Crystal record: TaCu2Zn3 (P4/mmm)

The starting structure is a calculated one from the Alexandria database (agm005778870).

Method
The geometry is from r2SCAN (our DFT code, 500 eV cutoff) under symmetry constraints. Values from PBEsol (our DFT code) follow a separate relaxation.

Computing times, on virtual CPUs of a shared AMD EPYC server
Method | k-points | One run
r2SCAN (our DFT code) | 13×13×4 | 45 s on 1 CPU
PBEsol (our DFT code) | 13×13×4 | 28 s on 1 CPU
MS2 (GPAW) | 13×13×4 | not given
HSE06 (our DFT code) | 11×11×3 | 34 s on 4 CPUs
M06-SX (VASP) | 12×12×4 | not given
One run is the wall time to compute the 6-atom cell from scratch, at fixed geometry with those k-points, plus any analysis of its bands, orbitals and charges, which differs between methods. M06-SX (VASP) takes its exact exchange from every second k-point along each axis.

The plasma energy is the unscreened one, from the bands' slopes on the Fermi surface, which was sampled on a fine grid of its own, and not on the k-mesh. It is not the plasmon's energy, which is shifted by transitions between bands. Among metals that have been measured, Drude fits to optical data mostly come within 10% of such values for simple and noble metals. They are up to about 40% lower for transition metals and their compounds, and lower still for strongly correlated ones. The mean over directions is a root mean square. Spin-orbit coupling can matter with Ta: in tests on metals with 5d elements, it lowered the plasma energy by 5% typically and 17% at most. The resistivity is only the part that phonons cause in a perfect, ordered crystal, by the Boltzmann equation with harmonic phonons and no thermal expansion. In tests, half of 74 compounds measured 1.1 to 2 times r2SCAN's value, or 1.2 to 2.1 times PBEsol's, in part from their defects. A quarter measured more, carbides often several times as much, and a few about a third less than was computed. Spin-orbit coupling is left out, and can matter with Ta: in tests with Ta, W, Re, Ir and Pt, leaving it out put the resistivity 4 to 36% low. The mean over directions is the inverse of the mean conductivity, and is near a polycrystal's value.

Structure
{"space_group": "P4/mmm (No. 123)", "abc_angstrom": [2.858, 2.858, 9.93], "angles": [90, 90, 90], "sites": [["Cu", "2g", 0, 0, 0.3466], ["Zn", "1d", 0.5, 0.5, 0.5], ["Zn", "2h", 0.5, 0.5, 0.1954], ["Ta", "1a", 0, 0, 0]]}

Stability
At 0 K, r2SCAN finds no imaginary vibration in a supercell of 300 atoms.

Properties
Method | Formation energy (eV/atom) | Volume per atom (Å³) | Resistivity from phonons at 300 K (mean over directions), in μΩ cm | Drude plasma energy (mean over directions), in eV
r2SCAN | −0.082 | 13.52 | 10.9 | 6.27
PBEsol | −0.072 | 13.34 | 11.8 | 6.17

It has no band gap in r2SCAN. It has none in HSE06 or M06-SX either. VdW-DF2 in the program VASP disagrees on the volume per atom, giving 15.34 Å³.